Crystal record: Ta7Cr (I4/mmm)

This crystal was derived from V7Cr (I4/mmm) by replacing V by Ta.

How was it computed?
The geometry is from r2SCAN (our DFT code, 500 eV cutoff) under symmetry constraints. Values from the hybrid HSE06 (our DFT code), PBEsol (our DFT code) and the machine-learned potential MACE-MPA-0 follow a separate relaxation.

Computing times, on virtual CPUs of a shared AMD EPYC server
Method | k-points | One run
r2SCAN (our DFT code) | 10×10×10 | 94 s on 1 CPU
r2SCAN (VASP) | 10×10×10 | not given
PBEsol (our DFT code) | 10×10×10 | 67 s on 1 CPU
r2SCAN-L (VASP) | 10×10×10 | not given
r2SCAN+rVV10 (our DFT code) | 10×10×10 | 68 s on 1 CPU
HSE06 (our DFT code) | 8×8×8 | 49 s on 12 CPUs
HSE12s (our DFT code) | 8×8×8 | 57 s on 12 CPUs
MACE-MPA-0 | n/a | under 1 s on 1 CPU
PBEsol+DMFT (w2dynamics) | 8×8×8 | not given
One run is the wall time to compute the 8-atom cell from scratch, at fixed geometry with those k-points, plus any analysis of its bands, orbitals and charges, which differs between methods. DMFT's k-points and times are for primitive cells, which can have fewer atoms, and one run covers its bands and all the iterations of its loop.

The properties listed below are for a state with no moment on Cr. HSE06 tends to make a metal's bands too wide and its moments too large, so a GGA is often nearer to measurement. The density of states is a broadened average over interpolated bands, and can be 20% or more from the value at the Fermi level itself.

Where are the atoms?
data_Ta7Cr
_symmetry_space_group_name_H-M 'I4/mmm'
_symmetry_Int_Tables_number 139
_cell_length_a 4.592
_cell_length_b 4.592
_cell_length_c 13.086
_cell_angle_alpha 90
_cell_angle_beta 90
_cell_angle_gamma 90
loop_
_atom_site_label
_atom_site_fract_x
_atom_site_fract_y
_atom_site_fract_z
Ta1 0 0 0
Ta2 0 0 0.2494
Ta3 0 0.5 0.1196
Cr1 0 0 0.5

What does the calculation predict?
Property | r2SCAN | HSE06 | PBEsol | MACE-MPA-0
Formation energy (eV/atom) | 0.088 | 0.180 | 0.053 | 0.044
Volume per atom (Å³) | 17.24 | 17.29 | 16.88 | 17.33
Bulk modulus (GPa) | 204 | n/a | 210 | 212
Density of states at E_F (states/eV per atom) | 1.20 | 1.01 | 1.23 | n/a
Shear modulus (GPa) | 57 | n/a | 64 | 46
Debye temperature from elasticity (K) | 246 | n/a | 261 | 222
Highest phonon at Γ (cm⁻¹) | n/a | n/a | 207 | 181

It has no band gap in r2SCAN, and the states at the Fermi level are mainly Ta d. It has none in HSE06 or HSE12s either. Dynamical mean-field theory (PBEsol+DMFT in w2dynamics; U = 4.5 eV and J = 0.7 eV on Cr d) describes the paramagnet at 600 K. Such results depend on U and J. The paramagnet is a Fermi liquid. It has a mass enhancement of 1.1 and no large unscreened d moment.

What is known of its stability?
At 0 K, PBEsol finds no imaginary vibration at the zone centre. In r2SCAN it is unstable against its elements.